Crystal record: CaMg4NbO6 (C2/m)

CaMg4NbO6 was built from Mg5VO6 (C2/m) by replacing V by Nb, then replacing 20% of the Mg by Ca in an ordered pattern.

r2SCAN: meta-GGA DFT (VASP), gave the structure
PBEsol: plane-wave DFT (Quantum ESPRESSO), relaxed for itself
SevenNet-0: machine-learned potential, relaxed for itself

Computing times, on virtual CPUs of a shared Intel Xeon server
Method | k-points | One run
r2SCAN (VASP) | 8×8×7 | not given
PBEsol (Quantum ESPRESSO) | 8×8×7 | 2.7 min on 8 CPUs
OFR2 (VASP) | 8×8×7 | not given
SevenNet-0 | n/a | under 1 s on 1 CPU
One run is the wall time to compute the 12-atom cell from scratch, at fixed geometry with those k-points, plus any analysis of its bands, orbitals and charges, which differs between methods.

The density of states is a broadened average over interpolated bands, and can be 20% or more from the value at the Fermi level itself.

The crystal is monoclinic (C2/m). Its primitive cell in extended XYZ format, in Å:
12
Lattice="2.6617 -4.745 -0.0368 2.6617 4.745 -0.0368 -1.8454 0 5.0064" pbc="T T T"
O 0.024 0 3.691
O 3.454 0 1.241
O 0.931 1.773 1.25
O 2.547 -1.773 3.683
O 2.547 1.773 3.683
O 0.931 -1.773 1.25
Ca 0 0 0
Mg 2.662 -1.621 -0.037
Mg 2.662 1.621 -0.037
Mg 1.739 -3.155 2.466
Mg 1.739 3.155 2.466
Nb 1.739 0 2.466

At 0 K, SevenNet-0 finds no imaginary vibration at the zone centre. Its r2SCAN energy of mixing from Mg5NbO6 and Ca5NbO6 in the C2/m structure is +3 meV/atom.

Formation energy (eV/atom): r2SCAN gives −2.614, PBEsol gives −2.425, SevenNet-0 gives −2.387
Volume per atom (Å³): r2SCAN gives 10.48, PBEsol gives 10.41, SevenNet-0 gives 10.85
Bulk modulus (GPa): SevenNet-0 gives 147
Density of states within 0.4 eV of E_F (states/eV per atom): r2SCAN gives 0.39, PBEsol gives 0.45

It has no band gap in r2SCAN, and the states at the Fermi level are mainly Nb d. PBEsol+DMFT in the program w2dynamics has no result, as its moments came out too far above those with which the cell was relaxed.